Crystal record: TlGaCl3F3 (P1)

This crystal was derived from TlGaF6 (R-3) by replacing 50% of the F by Cl in an ordered pattern.

Structure relaxed by r2SCAN in our DFT code. Also run on that structure: the hybrid HSE06 (our DFT code). Relaxed separately: PBEsol (our DFT code).

Computing times, on virtual CPUs of a shared AMD EPYC server
Method | k-points | One run
r2SCAN (our DFT code) | 6×6×6 | 2.1 min on 1 CPU
PBEsol (our DFT code) | 6×6×6 | 87 s on 1 CPU
r2SCAN+D3(BJ)-ATM (our DFT code) | 6×6×6 | 71 s on 1 CPU
TM (VASP) | 6×6×6 | not given
HSE06 (our DFT code) | 4×4×4 | 1.9 min on 1 CPU
DD-RSH-CAM (our DFT code) | 4×4×4 | 2.9 min on 1 CPU
One run is the wall time to compute the 8-atom cell from scratch, at fixed geometry with those k-points, plus any analysis of its bands, orbitals and charges, which differs between methods. One run of DD-RSH-CAM (our DFT code) leaves out the run for its permittivity.

Spin-orbit coupling is left out of the properties listed below, though the crystal holds Tl.

Property | Method and value
Band gap (eV) | r2SCAN gives 1.59, HSE06 gives 2.45, PBEsol gives 1.17
Formation energy (eV/atom) | r2SCAN gives −1.688, PBEsol gives −1.509
Volume per atom (Å³) | r2SCAN gives 19.10, PBEsol gives 19.02
Mean static permittivity | r2SCAN gives 14.0

In r2SCAN the gap is indirect; the valence edge is mainly Cl p; the conduction edge is mainly Cl p and Tl s. The hybrid DD-RSH-CAM in our DFT code disagrees on the band gap, giving 3.85 eV. Local-orbital BLYP in the program SIESTA disagrees on the volume per atom, giving 21.72 Å³.

At 0 K, r2SCAN finds no imaginary vibration at the zone centre. Its r2SCAN energy of mixing from TlGaF6 and TlGaCl6 in the R-3 structure is +33 meV/atom.

data_TlGaCl3F3
_symmetry_space_group_name_H-M 'P1'
_symmetry_Int_Tables_number 1
_cell_length_a 5.446
_cell_length_b 5.901
_cell_length_c 6.024
_cell_angle_alpha 64.49
_cell_angle_beta 63.43
_cell_angle_gamma 68.84
loop_
_atom_site_label
_atom_site_fract_x
_atom_site_fract_y
_atom_site_fract_z
F1 0.6543 0.3079 0.798
Cl1 0.3894 0.6746 0.1401
F2 0.2977 0.2456 0.6529
F3 0.6938 0.7515 0.3945
Cl2 0.93 0.2608 0.2566
Cl3 0.0608 0.7592 0.7253
Ga1 0.5032 0.4911 0.5297
Tl1 0.9707 0.0092 0.0029